Relaxed structures: GdNiO2

Hydrostatic pressure was applied to GdNiO2. The atoms and the lattice relaxed at each pressure.

GdNiO2 (P4/mmm), at 4 GPa, spin-polarized, relaxed in PBEsol (our DFT code):
{"group": "P4/mmm", "cell": {"a": 3.795, "c": 3.125}, "sites": [["Gd", "1a", 0, 0, 0], ["Ni", "1d", 0.5, 0.5, 0.5], ["O", "2e", 0, 0.5, 0.5]]}

GdNiO2 (P4/mmm), at 4 GPa, spin-polarized, relaxed in r2SCAN (VASP):
{"group": "P4/mmm", "cell": {"a": 3.853, "c": 3.133}, "sites": [["Gd", "1a", 0, 0, 0], ["Ni", "1d", 0.5, 0.5, 0.5], ["O", "2e", 0, 0.5, 0.5]]}

GdNiO2 (P4/mmm), at 8 GPa, spin-polarized, relaxed in PBEsol (our DFT code):
{"group": "P4/mmm", "cell": {"a": 3.776, "c": 3.093}, "sites": [["Gd", "1a", 0, 0, 0], ["Ni", "1d", 0.5, 0.5, 0.5], ["O", "2e", 0, 0.5, 0.5]]}

GdNiO2 (P4/mmm), at 8 GPa, spin-polarized, relaxed in r2SCAN (VASP):
{"group": "P4/mmm", "cell": {"a": 3.832, "c": 3.101}, "sites": [["Gd", "1a", 0, 0, 0], ["Ni", "1d", 0.5, 0.5, 0.5], ["O", "2e", 0, 0.5, 0.5]]}

GdNiO2 (P4/mmm), at 12 GPa, spin-polarized, relaxed in PBEsol (our DFT code):
{"group": "P4/mmm", "cell": {"a": 3.76, "c": 3.063}, "sites": [["Gd", "1a", 0, 0, 0], ["Ni", "1d", 0.5, 0.5, 0.5], ["O", "2e", 0, 0.5, 0.5]]}

GdNiO2 (P4/mmm), at 12 GPa, spin-polarized, relaxed in r2SCAN (VASP):
{"group": "P4/mmm", "cell": {"a": 3.813, "c": 3.072}, "sites": [["Gd", "1a", 0, 0, 0], ["Ni", "1d", 0.5, 0.5, 0.5], ["O", "2e", 0, 0.5, 0.5]]}
